Relaxed structures: W2MoO9

Shear strain was applied to W2MoO9 between [010] and [100]. The strain is the decrease of the right angle between them, in hundredths of a radian. Indices refer to the conventional cell of the ordered crystal (Cmmm). On the hexagonal axes of the simpler crystal in which Mo and W aren't told apart, [010] is of the type <10-10> and [100] is of the type <11-20>. Only the atoms relaxed in the strained cells.

W2MoO9 (Cmmm), +1.12% shear strain between [010] and [100], relaxed in PBEsol (VASP):
{"group": "P2/m", "cell": {"a": 7.357, "b": 3.803, "c": 7.407, "beta": 119.58}, "sites": [["Mo", "1c", 0, 0, 0.5], ["O", "1e", 0.5, 0.5, 0], ["O", "1f", 0, 0.5, 0.5], ["O", "1h", 0.5, 0.5, 0.5], ["O", "2m", 0.2142, 0, 0.4295], ["O", "2m", 0.2145, 0, 0.7836], ["O", "2m", 0.4284, 0, 0.2148], ["W", "1d", 0.5, 0, 0], ["W", "1g", 0.5, 0, 0.5]]}

W2MoO9 (Cmmm), +2.25% shear strain between [010] and [100], relaxed in PBEsol (VASP):
{"group": "P2/m", "cell": {"a": 7.321, "b": 3.803, "c": 7.408, "beta": 119.09}, "sites": [["Mo", "1c", 0, 0, 0.5], ["O", "1e", 0.5, 0.5, 0], ["O", "1f", 0, 0.5, 0.5], ["O", "1h", 0.5, 0.5, 0.5], ["O", "2m", 0.214, 0, 0.4286], ["O", "2m", 0.2146, 0, 0.7831], ["O", "2m", 0.4284, 0, 0.2155], ["W", "1d", 0.5, 0, 0], ["W", "1g", 0.5, 0, 0.5]]}

W2MoO9 (Cmmm), +3.38% shear strain between [010] and [100], relaxed in PBEsol (VASP):
{"group": "P2/m", "cell": {"a": 7.285, "b": 3.803, "c": 7.408, "beta": 118.61}, "sites": [["Mo", "1c", 0, 0, 0.5], ["O", "1e", 0.5, 0.5, 0], ["O", "1f", 0, 0.5, 0.5], ["O", "1h", 0.5, 0.5, 0.5], ["O", "2m", 0.2137, 0, 0.4276], ["O", "2m", 0.2146, 0, 0.7827], ["O", "2m", 0.4285, 0, 0.2161], ["W", "1d", 0.5, 0, 0], ["W", "1g", 0.5, 0, 0.5]]}
